Relaxed structures: InGa3P2As2

In InGa3P2As2, every P atom was replaced by N or Sb. Each began in the structure of InGa3P2As2, and the atoms and the lattice relaxed within its symmetry.

InGa3P2As2 (R3m), relaxed in r2SCAN+SOC (our DFT code):
{"group": "R3m", "cell": {"a": 4.002, "c": 39.501}, "sites": [["As", "3a", 0, 0, 0.0637], ["As", "3a", 0, 0, 0.558], ["Ga", "3a", 0, 0, 0.0016], ["Ga", "3a", 0, 0, 0.4962], ["Ga", "3a", 0, 0, 0.7512], ["In", "3a", 0, 0, 0.2518], ["P", "3a", 0, 0, 0.3164], ["P", "3a", 0, 0, 0.8111]]}

InGa3P2As2 (R3m), relaxed in mBEEF (VASP):
{"group": "R3m", "cell": {"a": 4.012, "c": 39.602}, "sites": [["As", "3a", 0, 0, 0.0637], ["As", "3a", 0, 0, 0.5581], ["Ga", "3a", 0, 0, 0.0018], ["Ga", "3a", 0, 0, 0.4968], ["Ga", "3a", 0, 0, 0.7514], ["In", "3a", 0, 0, 0.2513], ["P", "3a", 0, 0, 0.3158], ["P", "3a", 0, 0, 0.8112]]}

InGa3P2As2 (R3m), relaxed in HISS (our DFT code):
{"group": "R3m", "cell": {"a": 3.982, "c": 39.279}, "sites": [["As", "3a", 0, 0, 0.0637], ["As", "3a", 0, 0, 0.5582], ["Ga", "3a", 0, 0, 0.0015], ["Ga", "3a", 0, 0, 0.4963], ["Ga", "3a", 0, 0, 0.7512], ["In", "3a", 0, 0, 0.2518], ["P", "3a", 0, 0, 0.3162], ["P", "3a", 0, 0, 0.8111]]}

InGa3P2As2 (R3m), relaxed in LDA (CP2K):
{"group": "R3m", "cell": {"a": 3.965, "c": 39.162}, "sites": [["As", "3a", 0, 0, 0.0637], ["As", "3a", 0, 0, 0.558], ["Ga", "3a", 0, 0, 0.0015], ["Ga", "3a", 0, 0, 0.4962], ["Ga", "3a", 0, 0, 0.7512], ["In", "3a", 0, 0, 0.252], ["P", "3a", 0, 0, 0.3164], ["P", "3a", 0, 0, 0.8111]]}

InGa3N2As2 (R3m), relaxed in r2SCAN+SOC (our DFT code):
{"group": "R3m", "cell": {"a": 3.639, "c": 37.371}, "sites": [["As", "3a", 0, 0, 0.0632], ["As", "3a", 0, 0, 0.5555], ["Ga", "3a", 0, 0, 0.4896], ["Ga", "3a", 0, 0, 0.7573], ["Ga", "3a", 0, 0, 0.9979], ["In", "3a", 0, 0, 0.2596], ["N", "3a", 0, 0, 0.3172], ["N", "3a", 0, 0, 0.8097]]}

InGa3N2As2 (R3m), relaxed in HSE06 (our DFT code):
{"group": "R3m", "cell": {"a": 3.642, "c": 37.304}, "sites": [["As", "3a", 0, 0, 0.0631], ["As", "3a", 0, 0, 0.5558], ["Ga", "3a", 0, 0, 0.4899], ["Ga", "3a", 0, 0, 0.7573], ["Ga", "3a", 0, 0, 0.9977], ["In", "3a", 0, 0, 0.2594], ["N", "3a", 0, 0, 0.3169], ["N", "3a", 0, 0, 0.8098]]}

InGa3N2As2 (R3m), relaxed in HISS (our DFT code):
{"group": "R3m", "cell": {"a": 3.616, "c": 36.998}, "sites": [["As", "3a", 0, 0, 0.4441], ["As", "3a", 0, 0, 0.9368], ["Ga", "3a", 0, 0, 0.0021], ["Ga", "3a", 0, 0, 0.2428], ["Ga", "3a", 0, 0, 0.5098], ["In", "3a", 0, 0, 0.7408], ["N", "3a", 0, 0, 0.1903], ["N", "3a", 0, 0, 0.6833]]}

InGa3N2As2 (R3m), relaxed in LDA (CP2K):
{"group": "R3m", "cell": {"a": 3.586, "c": 37.478}, "sites": [["As", "3a", 0, 0, 0.0627], ["As", "3a", 0, 0, 0.5553], ["Ga", "3a", 0, 0, 0.4892], ["Ga", "3a", 0, 0, 0.7578], ["Ga", "3a", 0, 0, 0.9975], ["In", "3a", 0, 0, 0.2603], ["N", "3a", 0, 0, 0.3175], ["N", "3a", 0, 0, 0.8099]]}

InGa3Sb2As2 (R3m), relaxed in r2SCAN+SOC (our DFT code):
{"group": "R3m", "cell": {"a": 4.255, "c": 41.708}, "sites": [["As", "3a", 0, 0, 0.0635], ["As", "3a", 0, 0, 0.559], ["Ga", "3a", 0, 0, 0.0045], ["Ga", "3a", 0, 0, 0.5002], ["Ga", "3a", 0, 0, 0.7478], ["In", "3a", 0, 0, 0.2478], ["Sb", "3a", 0, 0, 0.3157], ["Sb", "3a", 0, 0, 0.8115]]}

InGa3Sb2As2 (R3m), relaxed in mBEEF (VASP):
{"group": "R3m", "cell": {"a": 4.255, "c": 41.881}, "sites": [["As", "3a", 0, 0, 0.4408], ["As", "3a", 0, 0, 0.9369], ["Ga", "3a", 0, 0, 0.2524], ["Ga", "3a", 0, 0, 0.4994], ["Ga", "3a", 0, 0, 0.9957], ["In", "3a", 0, 0, 0.7519], ["Sb", "3a", 0, 0, 0.1885], ["Sb", "3a", 0, 0, 0.6844]]}

InGa3Sb2As2 (R3m), relaxed in HSE06 (our DFT code):
{"group": "R3m", "cell": {"a": 4.259, "c": 41.749}, "sites": [["As", "3a", 0, 0, 0.4409], ["As", "3a", 0, 0, 0.9366], ["Ga", "3a", 0, 0, 0.2521], ["Ga", "3a", 0, 0, 0.4997], ["Ga", "3a", 0, 0, 0.9956], ["In", "3a", 0, 0, 0.7522], ["Sb", "3a", 0, 0, 0.1884], ["Sb", "3a", 0, 0, 0.6845]]}

InGa3Sb2As2 (R3m), relaxed in HISS (our DFT code):
{"group": "R3m", "cell": {"a": 4.228, "c": 41.452}, "sites": [["As", "3a", 0, 0, 0.4409], ["As", "3a", 0, 0, 0.9366], ["Ga", "3a", 0, 0, 0.2521], ["Ga", "3a", 0, 0, 0.4997], ["Ga", "3a", 0, 0, 0.9956], ["In", "3a", 0, 0, 0.7522], ["Sb", "3a", 0, 0, 0.1884], ["Sb", "3a", 0, 0, 0.6845]]}
